Relaxed structures: WMoS2Te2

In WMoS2Te2, one Mo atom in 4 was replaced by Cr, Sb or Bi. All runs used one cell of 24 atoms, in which the atoms and the lattice relaxed.

WMoS2Te2 (R3m), relaxed in r2SCAN+rVV10:
{"group": "R3m", "cell": {"a": 3.351, "c": 40.227}, "sites": [["Mo", "3a", 0, 0, 0.5093], ["S", "3a", 0, 0, 0.2868], ["S", "3a", 0, 0, 0.8791], ["Te", "3a", 0, 0, 0.3704], ["Te", "3a", 0, 0, 0.7956], ["W", "3a", 0, 0, 0.9901]]}

WMoS2Te2 (R3m), relaxed in rVV10:
{"group": "R3m", "cell": {"a": 3.404, "c": 40.207}, "sites": [["Mo", "3a", 0, 0, 0.5096], ["S", "3a", 0, 0, 0.286], ["S", "3a", 0, 0, 0.8798], ["Te", "3a", 0, 0, 0.371], ["Te", "3a", 0, 0, 0.7951], ["W", "3a", 0, 0, 0.9898]]}

Cr substituting for Mo in WMoS2Te2 (R3m), 1 in 4, spin-polarized, relaxed in r2SCAN+rVV10:
{"group": "R3m", "cell": {"a": 6.718, "c": 39.853}, "sites": [["Cr", "3a", 0, 0, 0.99], ["Mo", "9b", 0.1675, 0.3351, 0.3231], ["S", "3a", 0, 0, 0.2141], ["S", "3a", 0, 0, 0.6198], ["S", "9b", 0.0001, 0.5001, 0.2139], ["S", "9b", 0.0085, 0.5042, 0.6213], ["Te", "3a", 0, 0, 0.1298], ["Te", "3a", 0, 0, 0.7039], ["Te", "9b", 0.0047, 0.5024, 0.7036], ["Te", "9b", 0.1667, 0.3334, 0.4631], ["W", "3a", 0, 0, 0.5105], ["W", "9b", 0.1667, 0.3334, 0.8439]]}

Cr substituting for Mo in WMoS2Te2 (R3m), 1 in 4, spin-polarized, relaxed in rVV10:
{"group": "R3m", "cell": {"a": 6.806, "c": 39.885}, "sites": [["Cr", "3a", 0, 0, 0.0097], ["Mo", "9b", 0.0027, 0.5013, 0.0105], ["S", "3a", 0, 0, 0.381], ["S", "3a", 0, 0, 0.7852], ["S", "9b", 0.1667, 0.3334, 0.1188], ["S", "9b", 0.1722, 0.3445, 0.7123], ["Te", "3a", 0, 0, 0.2954], ["Te", "3a", 0, 0, 0.8709], ["Te", "9b", 0.0001, 0.5, 0.871], ["Te", "9b", 0.1694, 0.3388, 0.6295], ["W", "3a", 0, 0, 0.4893], ["W", "9b", 0.0001, 0.5001, 0.4893]]}

Sb substituting for Mo in WMoS2Te2 (R3m), 1 in 4, spin-polarized, relaxed in r2SCAN+rVV10:
{"group": "R3m", "cell": {"a": 6.774, "c": 40.759}, "sites": [["Mo", "9b", 0.1679, 0.3357, 0.3412], ["S", "3a", 0, 0, 0.375], ["S", "3a", 0, 0, 0.7881], ["S", "9b", 0.0396, 0.5198, 0.3814], ["S", "9b", 0.1667, 0.3335, 0.1208], ["Sb", "3a", 0, 0, 0.0214], ["Te", "3a", 0, 0, 0.2956], ["Te", "3a", 0, 0, 0.8696], ["Te", "9b", 0.0002, 0.5001, 0.8695], ["Te", "9b", 0.0126, 0.5063, 0.2922], ["W", "3a", 0, 0, 0.49], ["W", "9b", 0.1667, 0.3335, 0.8233]]}

Sb substituting for Mo in WMoS2Te2 (R3m), 1 in 4, spin-polarized, relaxed in rVV10:
{"group": "R3m", "cell": {"a": 6.891, "c": 40.635}, "sites": [["Mo", "9b", 0.1684, 0.3368, 0.3415], ["S", "3a", 0, 0, 0.3756], ["S", "3a", 0, 0, 0.7875], ["S", "9b", 0.0414, 0.5207, 0.3823], ["S", "9b", 0.1668, 0.3336, 0.12], ["Sb", "3a", 0, 0, 0.022], ["Te", "3a", 0, 0, 0.295], ["Te", "3a", 0, 0, 0.8702], ["Te", "9b", 0.0003, 0.5002, 0.8701], ["Te", "9b", 0.0111, 0.5056, 0.2914], ["W", "3a", 0, 0, 0.4897], ["W", "9b", 0.1668, 0.3336, 0.823]]}

Bi substituting for Mo in WMoS2Te2 (R3m), 1 in 4, spin-polarized, relaxed in r2SCAN+rVV10:
{"group": "R3m", "cell": {"a": 6.806, "c": 40.681}, "sites": [["Bi", "3a", 0, 0, 0.0202], ["Mo", "9b", 0.1687, 0.3374, 0.3414], ["S", "3a", 0, 0, 0.3749], ["S", "3a", 0, 0, 0.7883], ["S", "9b", 0.0497, 0.5248, 0.382], ["S", "9b", 0.1667, 0.3334, 0.1209], ["Te", "3a", 0, 0, 0.2959], ["Te", "3a", 0, 0, 0.8695], ["Te", "9b", 0.0002, 0.5001, 0.8694], ["Te", "9b", 0.0153, 0.5076, 0.2918], ["W", "3a", 0, 0, 0.4899], ["W", "9b", 0.1667, 0.3334, 0.8233]]}

Bi substituting for Mo in WMoS2Te2 (R3m), 1 in 4, spin-polarized, relaxed in rVV10:
{"group": "R3m", "cell": {"a": 6.919, "c": 40.703}, "sites": [["Bi", "3a", 0, 0, 0.9794], ["Mo", "9b", 0.0049, 0.5025, 0.9917], ["S", "3a", 0, 0, 0.2122], ["S", "3a", 0, 0, 0.6246], ["S", "9b", 0.0001, 0.5001, 0.2131], ["S", "9b", 0.1918, 0.3836, 0.9506], ["Te", "3a", 0, 0, 0.1299], ["Te", "3a", 0, 0, 0.7046], ["Te", "9b", 0.1668, 0.3336, 0.4634], ["Te", "9b", 0.1737, 0.3473, 0.0422], ["W", "3a", 0, 0, 0.5103], ["W", "9b", 0.0002, 0.5001, 0.5103]]}
